Relaxed structures: Si3C2Ge

In Si3C2Ge, every Si atom was replaced by Sn or Pb. Each began in the structure of Si3C2Ge, and the atoms and the lattice relaxed within its symmetry.

Si3C2Ge (P63mc), unstable to distortion according to a learned potential, relaxed in rev-vdW-DF2 (VASP):
{"group": "P6_3mc", "cell": {"a": 3.028, "c": 21.066}, "sites": [["C", "2a", 0, 0, 0.3969], ["C", "2b", "1/3", "2/3", 0.018], ["Ge", "2b", "1/3", "2/3", 0.7465], ["Si", "2a", 0, 0, 0.4874], ["Si", "2b", "1/3", "2/3", 0.1085], ["Si", "2b", "1/3", "2/3", 0.8659]]}

Sn3C2Ge (P63mc), relaxed in rev-vdW-DF2 (VASP):
{"group": "P6_3mc", "cell": {"a": 3.797, "c": 19.329}, "sites": [["C", "2a", 0, 0, 0.3834], ["C", "2b", "1/3", "2/3", 0.0326], ["Ge", "2b", "1/3", "2/3", 0.7122], ["Sn", "2a", 0, 0, 0.4986], ["Sn", "2b", "1/3", "2/3", 0.1468], ["Sn", "2b", "1/3", "2/3", 0.8495]]}

Pb3C2Ge (P63mc), relaxed in rev-vdW-DF2 (VASP):
{"group": "P6_3mc", "cell": {"a": 3.953, "c": 20.534}, "sites": [["C", "2a", 0, 0, 0.3831], ["C", "2b", "1/3", "2/3", 0.0331], ["Ge", "2b", "1/3", "2/3", 0.7137], ["Pb", "2a", 0, 0, 0.4982], ["Pb", "2b", "1/3", "2/3", 0.1445], ["Pb", "2b", "1/3", "2/3", 0.8506]]}
